Relaxed structures: Ga2O3

Biaxial strain was applied to Ga2O3 in the (100) plane. Positive strain is tensile. The atoms and the rest of the lattice relaxed, so that the only stress is the imposed one.

Ga2O3 (C2/m), +3% biaxial strain in the (100) plane, relaxed in PBEsol (VASP):
{"group": "C2/m", "cell": {"a": 11.909, "b": 3.142, "c": 5.988, "beta": 105.03}, "sites": [["Ga", "4i", 0.0949, 0, 0.7996], ["Ga", "4i", 0.1576, 0.5, 0.3133], ["O", "4i", 0.0086, 0.5, 0.748], ["O", "4i", 0.1653, 0, 0.1147], ["O", "4i", 0.1718, 0, 0.5608]]}

Ga2O3 (C2/m), +3% biaxial strain in the (100) plane, other dimensions held, relaxed in PBEsol (VASP):
{"group": "C2/m", "cell": {"a": 12.303, "b": 3.142, "c": 5.988, "beta": 104.11}, "sites": [["Ga", "4i", 0.0908, 0, 0.7969], ["Ga", "4i", 0.1578, 0.5, 0.314], ["O", "4i", 0.0062, 0.5, 0.743], ["O", "4i", 0.1596, 0, 0.112], ["O", "4i", 0.1743, 0, 0.5667]]}
